Magnetic moments of SrCaCr2F10 (I4/mmm)

The starting structure is that of BaCaLu2F10 (I4/mmm), with Lu replaced by Cr, and Ba replaced by Sr.

Method
VASP relaxed the atoms and the lattice in PBE+U, with PBE PAW potentials (F, Ca_pv, Cr_pv, Sr_sv), a 520 eV cutoff, Gaussian smearing of 0.05 eV, U = 3.7 eV on Cr d and 4×4×4 k-points along the computed cell's own vectors. r2SCAN was run once at that geometry, with no U, from the same starting spins. Its potential for Cr has the 3p shell in the core. The spins are collinear and spin–orbit coupling is left out, so no moment has an orbital part. An atom's moment is the part within a sphere round it, so the atoms' moments needn't add up to the cell's. In a test, such moments on V to Ni lay typically 0.2 to 0.4 μB from measured ordered moments. In a test, a search of spin orders like the one below ended with antiparallel spins for three in four known antiferromagnets, and with parallel ones for seven in eight ferromagnets.

Computing times, on virtual CPUs of a shared Intel Xeon server
Method | k-points | Work | Runs | Total CPU time
PBE+U (VASP) | 4×4×4 | 1 cell of 28 atoms, relaxed | 7 | 6.7 h
r2SCAN (VASP) | 4×4×4 | 1 cell of 28 atoms, fixed geometry | 1 | 1.8 h
A total includes any relaxation, mostly from another method's geometry, and further runs for band edges, spin states, other properties or references, whose cells and meshes can differ.

A machine-learned potential finds that the relaxed structure, once disturbed, distorts and gains about 222 meV per atom or more. The PBE+U formation energy is against the pure elements, each relaxed by the same method but with no U on Cr. It includes the fitted corrections of Wang et al. (2021) that the Materials Project uses: −0.462 eV for each F and −1.999 eV for each Cr. In a test on known compounds, such values lay typically 0.05 eV per atom from measured enthalpies, and over 0.18 in one case of ten. It doesn't show whether the crystal is stable against other compounds.

Structure
The crystal is tetragonal (I4/mmm). Its 28-atom cell in JSON:
{"lattice_angstrom": [[-3.9509, 3.9509, 5.4787], [3.9509, -3.9509, 5.4787], [3.9509, 3.9509, -5.4787]], "species": ["F", "F", "F", "F", "F", "F", "F", "F", "F", "F", "F", "F", "F", "F", "F", "F", "F", "F", "F", "F", "Ca", "Ca", "Cr", "Cr", "Cr", "Cr", "Sr", "Sr"], "fractional": [[0.1591, 0.5, 0.6591], [0.4772, 0.4772, 0.6482], [0.4772, 0.829, 0.0], [0.5, 0.1591, 0.6591], [0.171, 0.171, 0.6482], [0.5228, 0.171, 0.0], [0.5, 0.8409, 0.3409], [0.5228, 0.5228, 0.3518], [0.171, 0.5228, 0.0], [0.8409, 0.5, 0.3409], [0.829, 0.829, 0.3518], [0.829, 0.4772, 0.0], [0.1236, 0.8852, 0.2384], [0.1148, 0.3532, 0.2384], [0.1148, 0.8764, 0.7616], [0.6468, 0.8852, 0.7616], [0.8764, 0.1148, 0.7616], [0.8852, 0.6468, 0.7616], [0.8852, 0.1236, 0.2384], [0.3532, 0.1148, 0.2384], [0.7631, 0.7631, 0.0], [0.2369, 0.2369, 0.0], [0.2462, 0.7538, 0.0], [0.2462, 0.2462, 0.4924], [0.7538, 0.2462, 0.0], [0.7538, 0.7538, 0.5076], [0.25, 0.75, 0.5], [0.75, 0.25, 0.5]]}

Spin moments in μB, in the same order of atoms:
PBE+U: 0.00 −0.01 −0.01 0.00 −0.01 −0.01 0.00 −0.01 −0.01 0.00 −0.01 −0.01 0.01 0.01 0.01 0.01 0.01 0.01 0.01 0.01 0.00 0.00 2.93 2.93 2.93 2.93 0.00 0.00
r2SCAN: 0.01 −0.01 −0.01 0.01 −0.01 −0.01 0.01 −0.01 −0.01 0.01 −0.01 −0.01 0.02 0.02 0.02 0.02 0.02 0.02 0.02 0.02 0.00 0.00 2.88 2.88 2.88 2.88 0.00 0.00

Results
Net spin moment of the 28-atom cell: PBE+U gives 12.00 μB, r2SCAN gives 11.99 μB
Formation energy: PBE+U gives −3.323 eV/atom
Volume: PBE+U gives 12.22 Å³ per atom

In PBE+U the state given has parallel spins, and a gap at the computed k-points. Its spins started with sizes of 4 μB on Cr. The crystal was first relaxed from a start with parallel spins, and two other patterns of signs were then tried at that geometry. The first state is the one given. The nearest other had antiparallel spins that don't cancel, with a net moment of 6.00 μB for this cell, and lay 4 meV per atom of Cr above it. So small a difference leaves the true order open. The relaxation kept the symmetry of the atoms and their starting spins. Any distortions of under 0.02 Å were then averaged out.